Crystal record: RbKPdH2 (I4mm)

The starting structure is a calculated one from the Open Quantum Materials Database.

r2SCAN: meta-GGA DFT (VASP), gave the structure
HSE06: hybrid DFT (VASP), at the r2SCAN geometry

Computing times, on virtual CPUs of a shared Intel Xeon server
Method | k-points | One run
r2SCAN (VASP) | 6×6×6 | not given
r2SCAN (GPAW) | 6×6×6 | 2.3 min on 6 CPUs
MS2 (GPAW) | 6×6×6 | 2.7 min on 2 CPUs
MGGAC (VASP) | 6×6×6 | not given
HSE06 (VASP) | 8×8×8 | not given
DD-r2SCANH (VASP) | 4×4×4 | not given
One run is the wall time to compute the 5-atom cell from scratch, at fixed geometry with those k-points, plus any analysis of its bands, orbitals and charges, which differs between methods. HSE06 (VASP) takes its exact exchange from every second k-point along each axis. One run of DD-r2SCANH (VASP) leaves out the run for its permittivity.

A mobility here is the drift mobility that phonons alone allow, with no impurities, defects or alloy disorder; a Hall mobility can be 0.6 to 2 times that. It is from the Boltzmann equation at the r2SCAN geometry, with bands fitted to a separate HSE06 run and spin–orbit coupling added. The phonons and couplings are PBEsol's, as the program for them takes no meta-GGA. The phonons are adjusted to match the speeds of sound and zone-centre vibrations of r2SCAN (VASP), and PBEsol's permittivity is lowered by a rule tuned to measured ones. In tests with r2SCAN the mobility was 0.7 to 1.2 times the highest measured one for the purest crystals (Si, Ge, GaAs and InP). Across 33 crystals this ratio was typically 1.3, as it was with PBEsol, and between 0.8 and 5 in four cases out of five. A change of under about 10% can be numerical.

Property | Method and value
Band gap (eV) | r2SCAN gives 1.26, HSE06 gives 1.67
Formation energy (eV/atom) | r2SCAN gives −0.299
Volume per atom (Å³) | r2SCAN gives 22.25
Electron mobility at 300 K (mean over directions), in cm²/(V s) | r2SCAN gives 47.4

In r2SCAN the gap is indirect; the valence edge is mainly Pd d. The hybrid DD-r2SCANH in the program VASP disagrees on the band gap, giving 2.16 eV.

At 0 K, r2SCAN finds no imaginary vibration at the zone centre.

The crystal is tetragonal (I4mm). Its primitive cell in POSCAR format:
RbKPdH2
1.0
-4.2107 0 0
0 4.2107 0
2.1053 -2.1053 -6.2756
H K Rb Pd
2 1 1 1
Direct
0.4964 0.4964 0.9927
0.2267 0.2267 0.4534
0.7291 0.7291 0.4582
0.9989 0.9989 0.9979
0.3604 0.3604 0.7208